Relaxed structures: PbCd3Te4

In PbCd3Te4, every Te atom was replaced by S or Se. Each began in the structure of PbCd3Te4, and the atoms and the lattice relaxed within its symmetry.

PbCd3Te4 (R3m), unstable to distortion according to a learned potential, relaxed in PBE (VASP):
{"group": "R3m", "cell": {"a": 4.708, "c": 48.868}, "sites": [["Cd", "3a", 0, 0, 0.2555], ["Cd", "3a", 0, 0, 0.7442], ["Cd", "3a", 0, 0, 0.9998], ["Pb", "3a", 0, 0, 0.4987], ["Te", "3a", 0, 0, 0.1961], ["Te", "3a", 0, 0, 0.4303], ["Te", "3a", 0, 0, 0.685], ["Te", "3a", 0, 0, 0.9404]]}

PbCd3Te4 (R3m), unstable to distortion according to a learned potential, relaxed in LDA (CP2K):
{"group": "R3m", "cell": {"a": 4.571, "c": 47.723}, "sites": [["Cd", "3a", 0, 0, 0.0003], ["Cd", "3a", 0, 0, 0.2559], ["Cd", "3a", 0, 0, 0.7446], ["Pb", "3a", 0, 0, 0.5014], ["Te", "3a", 0, 0, 0.0594], ["Te", "3a", 0, 0, 0.3149], ["Te", "3a", 0, 0, 0.5695], ["Te", "3a", 0, 0, 0.8039]]}

PbCd3S4 (R3m), unstable to distortion according to a learned potential, relaxed in PBE (VASP):
{"group": "R3m", "cell": {"a": 4.234, "c": 43.789}, "sites": [["Cd", "3a", 0, 0, 0.256], ["Cd", "3a", 0, 0, 0.744], ["Cd", "3a", 0, 0, 0], ["Pb", "3a", 0, 0, 0.499], ["S", "3a", 0, 0, 0.1964], ["S", "3a", 0, 0, 0.4296], ["S", "3a", 0, 0, 0.6846], ["S", "3a", 0, 0, 0.9404]]}

PbCd3S4 (R3m), unstable to distortion according to a learned potential, relaxed in r2SCAN (VASP):
{"group": "R3m", "cell": {"a": 4.192, "c": 43.581}, "sites": [["Cd", "3a", 0, 0, 0], ["Cd", "3a", 0, 0, 0.2563], ["Cd", "3a", 0, 0, 0.7438], ["Pb", "3a", 0, 0, 0.5011], ["S", "3a", 0, 0, 0.0594], ["S", "3a", 0, 0, 0.3155], ["S", "3a", 0, 0, 0.5708], ["S", "3a", 0, 0, 0.8031]]}

PbCd3S4 (R3m), unstable to distortion according to a learned potential, relaxed in LDA (CP2K):
{"group": "R3m", "cell": {"a": 4.124, "c": 42.86}, "sites": [["Cd", "3a", 0, 0, 0.2557], ["Cd", "3a", 0, 0, 0.744], ["Cd", "3a", 0, 0, 0.9999], ["Pb", "3a", 0, 0, 0.4987], ["S", "3a", 0, 0, 0.1964], ["S", "3a", 0, 0, 0.4299], ["S", "3a", 0, 0, 0.6848], ["S", "3a", 0, 0, 0.9406]]}

PbCd3Se4 (R3m), unstable to distortion according to a learned potential, relaxed in PBE (VASP):
{"group": "R3m", "cell": {"a": 4.42, "c": 45.731}, "sites": [["Cd", "3a", 0, 0, 0.0001], ["Cd", "3a", 0, 0, 0.2559], ["Cd", "3a", 0, 0, 0.7443], ["Pb", "3a", 0, 0, 0.5012], ["Se", "3a", 0, 0, 0.0596], ["Se", "3a", 0, 0, 0.3152], ["Se", "3a", 0, 0, 0.5699], ["Se", "3a", 0, 0, 0.8039]]}

PbCd3Se4 (R3m), unstable to distortion according to a learned potential, relaxed in r2SCAN (VASP):
{"group": "R3m", "cell": {"a": 4.367, "c": 45.452}, "sites": [["Cd", "3a", 0, 0, 0.256], ["Cd", "3a", 0, 0, 0.7438], ["Cd", "3a", 0, 0, 0.9999], ["Pb", "3a", 0, 0, 0.4988], ["Se", "3a", 0, 0, 0.1966], ["Se", "3a", 0, 0, 0.4298], ["Se", "3a", 0, 0, 0.6847], ["Se", "3a", 0, 0, 0.9406]]}

PbCd3Se4 (R3m), unstable to distortion according to a learned potential, relaxed in LDA (CP2K):
{"group": "R3m", "cell": {"a": 4.288, "c": 44.631}, "sites": [["Cd", "3a", 0, 0, 0.0002], ["Cd", "3a", 0, 0, 0.2559], ["Cd", "3a", 0, 0, 0.7445], ["Pb", "3a", 0, 0, 0.5014], ["Se", "3a", 0, 0, 0.0595], ["Se", "3a", 0, 0, 0.3151], ["Se", "3a", 0, 0, 0.5696], ["Se", "3a", 0, 0, 0.8039]]}
